Tetragonal GdPtBi from first principles

This crystal was modelled from HoPtBi (F-43m) by rearranging the Ho and Bi atoms into a pattern of space group P42/mmc, then replacing Ho by Gd.

Method
PBEsol: plane-wave DFT (VASP), gave the structure
SevenNet-0: machine-learned potential, relaxed for itself

Computing times, on virtual CPUs of a shared server
Method | k-points | One run
PBEsol (VASP) | 8×8×5 | 5.9 min on 16 CPUs
SevenNet-0 | n/a | under 1 s on 1 CPU
One run is the wall time to compute the 6-atom cell from scratch, at fixed geometry with those k-points, plus any analysis of its bands, orbitals and charges, which differs between methods.

The density of states is a broadened average over interpolated bands, and can be 20% or more from the value at the Fermi level itself. The orbitals' densities at the program's own Fermi level add up to more than the PBEsol density of states. Two such values in three are over 10% too low, and some by half. PBEsol: The 4f electrons are frozen in the core as in Lu3+, so there are no 4f levels or moments; without U the 4f levels lie too near the Fermi level. The spins were started parallel, and another order may lie lower.

Structure
The crystal is tetragonal (P42/mmc). Its primitive cell in fractional coordinates:
a, b, c = 4.649, 4.649, 7.167 Å; α, β, γ = 90°, 90°, 90°
Gd 0 0 0.5
Gd 0 0 0
Bi 0.5 0.5 0
Bi 0.5 0.5 0.5
Pt 0.5 0 0.25
Pt 0 0.5 0.75

Stability
At 0 K, SevenNet-0 finds no imaginary vibration in a supercell of 48 atoms.

Properties
Property | PBEsol | SevenNet-0
Formation energy (eV/atom) | −0.703 | −0.834
Spin moment per atom (μB) | 2.38 | n/a
Volume per atom (Å³) | 25.82 | 26.70
Bulk modulus (GPa) | n/a | 91
Density of states at E_F (states/eV per atom) | 0.84 | n/a

It has no band gap in PBEsol.

Experiment
A sample of this composition has been made, with a cell that fits F-43m (Pavlosiuk et al., 2026).